Tetragonal Ba5Ni2VO10 from first principles

The starting structure is that of Sr5Ni2BiO10 (I4/mmm), with Bi replaced by V, and Sr replaced by Ba.

VASP relaxed the atoms and the lattice in PBE+U, with PBE PAW potentials (O, V_pv, Ni_pv, Ba_sv_GW), a 520 eV cutoff, Gaussian smearing of 0.05 eV, U = 3.25 eV on V d, U = 6.2 eV on Ni d and 4×4×4 k-points along the computed cell's own vectors. r2SCAN was run once at that geometry, with no U, from the same starting spins. The spins are collinear and spin–orbit coupling is left out, so no moment has an orbital part. An atom's moment is the part within a sphere round it, so the atoms' moments needn't add up to the cell's. In a test, such moments on V to Ni lay typically 0.2 to 0.4 μB from measured ordered moments. In a test, a search of spin orders like the one below ended with antiparallel spins for three in four known antiferromagnets, and with parallel ones for seven in eight ferromagnets.

Computing times, on virtual CPUs of a shared Intel Xeon server
Method | k-points | Work | Runs | Total CPU time
PBE+U (VASP) | 4×4×4 | 1 cell of 18 atoms, relaxed | 12 | 9.5 h
r2SCAN (VASP) | 4×4×4 | 1 cell of 18 atoms, fixed geometry | 1 | 5.5 h
A total includes any relaxation, mostly from another method's geometry, and further runs for band edges, spin states, other properties or references, whose cells and meshes can differ.

A machine-learned potential finds that the relaxed structure, once disturbed, distorts and gains about 276 meV per atom or more. In a metal, r2SCAN tends to overstate moments. The PBE+U formation energy is against the pure elements, each relaxed by the same method but with no U on V or Ni. It includes the fitted corrections of Wang et al. (2021) that the Materials Project uses: −0.687 eV for each O, −1.700 eV for each V and −2.541 eV for each Ni. In a test on known compounds, such values lay typically 0.05 eV per atom from measured enthalpies, and over 0.18 in one case of ten. It doesn't show whether the crystal is stable against other compounds.

Net spin moment of the 18-atom cell: PBE+U gives 3.00 μB, r2SCAN gives 4.06 μB
Formation energy: PBE+U gives −2.276 eV/atom
Volume: PBE+U gives 16.08 Å³ per atom

In PBE+U the state given has parallel spins, and no gap or one of under 0.1 eV. Its spins started with sizes of 3 μB on V and 1 μB on Ni. The crystal was first relaxed from a start with parallel spins, and two other patterns of signs were then tried at that geometry. The first state is the one given. The nearest other had antiparallel spins that don't cancel, with a net moment of 1.01 μB for this cell, and lay within 1 meV per atom of Ni or V of it, above or below. So small a difference leaves the true order open. The relaxation kept the symmetry of the atoms and their starting spins. Any distortions of under 0.02 Å were then averaged out. r2SCAN reached another spin state than PBE+U did.

The crystal is tetragonal (I4/mmm). Its 18-atom cell in POSCAR format:
Ba5Ni2VO10
1.0
0 -5.4837 0
-5.4837 0 0
2.7419 -2.7419 -9.6241
O V Ni Ba
10 1 2 5
Direct
0.5 0 0.5
0 0.5 0.5
0.5 0.5 0.5
0 0 0.5
0.8663 0.1337 0.2674
0.1337 0.8663 0.7326
0.4079 0.5921 0.1843
0.5921 0.4079 0.8157
0 0.5 0
0.5 0 0
0.5 0.5 0
0.237 0.763 0.526
0.763 0.237 0.474
0 0 0
0.3534 0.1466 0.2932
0.8534 0.6466 0.2932
0.6466 0.8534 0.7068
0.1466 0.3534 0.7068

Spin moments in μB, in the same order of atoms:
PBE+U: −0.19 −0.19 −0.19 −0.19 −0.07 −0.07 −0.07 −0.07 −0.05 −0.05 1.16 1.51 1.51 −0.01 0.00 0.00 0.00 0.00
r2SCAN: 0.03 0.03 0.03 0.03 0.16 0.16 −0.08 −0.08 −0.02 −0.02 1.13 1.24 1.24 0.01 0.00 0.00 0.00 0.00